Relaxed structures: Pt2PdNiGe4

In Pt2PdNiGe4 at 1.5 GPa, every Pd atom was replaced by Ru or Ir. Each began in the structure of Pt2PdNiGe4, and the atoms and the lattice relaxed at 1.5 GPa within its symmetry.

Pt2RuNiGe4 (Pm), at 1.5 GPa, relaxed in PBE (Quantum ESPRESSO):
{"group": "Pm", "cell": {"a": 5.537, "b": 3.622, "c": 6.191, "beta": 90.4}, "sites": [["Ge", "1a", 0.1773, 0, 0.4172], ["Ge", "1a", 0.7037, 0, 0.082], ["Ge", "1b", 0.2955, 0.5, 0.9142], ["Ge", "1b", 0.8277, 0.5, 0.5858], ["Ni", "1a", 0.0014, 0, 0.8044], ["Pt", "1a", 0.5017, 0, 0.7011], ["Pt", "1b", 0.4971, 0.5, 0.3008], ["Ru", "1b", 0.9956, 0.5, 0.1945]]}

Pt2IrNiGe4 (Pm), at 1.5 GPa, relaxed in PBE (Quantum ESPRESSO):
{"group": "Pm", "cell": {"a": 5.575, "b": 3.661, "c": 6.13, "beta": 90.35}, "sites": [["Ge", "1a", 0.1738, 0, 0.4173], ["Ge", "1a", 0.6986, 0, 0.0812], ["Ge", "1b", 0.2993, 0.5, 0.9076], ["Ge", "1b", 0.8268, 0.5, 0.5942], ["Ir", "1b", 0.9985, 0.5, 0.1889], ["Ni", "1a", 0.0016, 0, 0.8056], ["Pt", "1a", 0.5009, 0, 0.6981], ["Pt", "1b", 0.5006, 0.5, 0.307]]}
